Crystal record: Pt4Pd6LiNi (I4/mmm)

Pt4Pd6LiNi was modelled from Pt2Pd3Cu (P4/mmm) by replacing 50% of the Cu by Li in an ordered pattern, then replacing Cu by Ni.

Method
We optimised the atoms and lattice with plane-wave r2SCAN in our DFT code, keeping the symmetry. We then ran optB86b-vdW+SOC (VASP) on the result. For comparison we relaxed it with PBEsol (our DFT code).

Computing times, on virtual CPUs of a shared AMD EPYC server
Method | k-points | One run
r2SCAN (our DFT code) | 7×7×7 | 1.7 min on 2 CPUs
PBEsol (our DFT code) | 7×7×7 | 1.7 min on 1 CPU
optB86b-vdW+SOC (VASP) | 7×7×7 | not given
r2SCAN+rVV10 (our DFT code) | 7×7×7 | 80 s on 2 CPUs
One run is the wall time to compute the 12-atom cell from scratch, at fixed geometry with those k-points, plus any analysis of its bands, orbitals and charges, which differs between methods.

r2SCAN tends to overstate a metal's moments. The density of states is a broadened average over interpolated bands, and can be 20% or more from the value at the Fermi level itself. Bulk Pt4Pd6LiNi was computed with parallel spins. At its relaxed geometry under PBEsol, the lower of two antiparallel starts ends within 15 meV per magnetic atom, so the true order is left open. That test may not hold for r2SCAN, which finds much larger moments.

Structure
data_Pt4Pd6LiNi
_symmetry_space_group_name_H-M 'I4/mmm'
_symmetry_Int_Tables_number 139
_cell_length_a 3.902
_cell_length_b 3.902
_cell_length_c 22.621
_cell_angle_alpha 90
_cell_angle_beta 90
_cell_angle_gamma 90
loop_
_atom_site_label
_atom_site_fract_x
_atom_site_fract_y
_atom_site_fract_z
Li1 0 0 0.5
Ni1 0 0 0
Pd1 0 0.5 0.25
Pd2 0 0.5 0.0736
Pt1 0 0 0.337
Pt2 0 0 0.1626

Stability
At 0 K, r2SCAN finds no imaginary vibration at the zone centre.

Properties
Property | r2SCAN | PBEsol | optB86b-vdW+SOC
Formation energy (eV/atom) | −0.100 | −0.076 | n/a
Spin moment per atom (μB) | 0.35 | 0.15 | 0.16
Volume per atom (Å³) | 14.35 | 14.02 | n/a
Bulk modulus (GPa) | n/a | 205 | n/a
Density of states within 0.4 eV of E_F (states/eV per atom) | 1.07 | 1.36 | 1.32
Shear modulus (GPa) | n/a | 68 | n/a

It has no band gap in r2SCAN, and the states at the Fermi level are mainly Pd d and Pt d.